Relaxed structures: Sn3SeTe2

In Sn3SeTe2, one Se atom in 4 was replaced by P, Cl or Br. All runs used one cell of 24 atoms, in which the atoms and the lattice relaxed.

P substituting for Se in Sn3SeTe2 (P-3m1), 1 in 4, relaxed in PBEsol (Quantum ESPRESSO):
{"group": "P-3m1", "cell": {"a": 8.655, "c": 10.616}, "sites": [["P", "1b", 0, 0, 0.5], ["Se", "3f", 0, 0.5, 0.5], ["Sn", "1a", 0, 0, 0], ["Sn", "2d", "1/3", "2/3", 0.3489], ["Sn", "3e", 0, 0.5, 0], ["Sn", "6i", 0.1598, 0.3196, 0.6461], ["Te", "2d", "1/3", "2/3", 0.8236], ["Te", "6i", 0.1667, 0.3334, 0.1744]]}

Cl substituting for Se in Sn3SeTe2 (P-3m1), 1 in 4, spin-polarized, relaxed in PBEsol (Quantum ESPRESSO):
{"group": "P-3m1", "cell": {"a": 8.783, "c": 10.612}, "sites": [["Cl", "1b", 0, 0, 0.5], ["Se", "3f", 0, 0.5, 0.5], ["Sn", "1a", 0, 0, 0], ["Sn", "2d", "1/3", "2/3", 0.3473], ["Sn", "3e", 0, 0.5, 0], ["Sn", "6i", 0.1701, 0.3403, 0.6528], ["Te", "2d", "1/3", "2/3", 0.8242], ["Te", "6i", 0.1667, 0.3333, 0.1744]]}
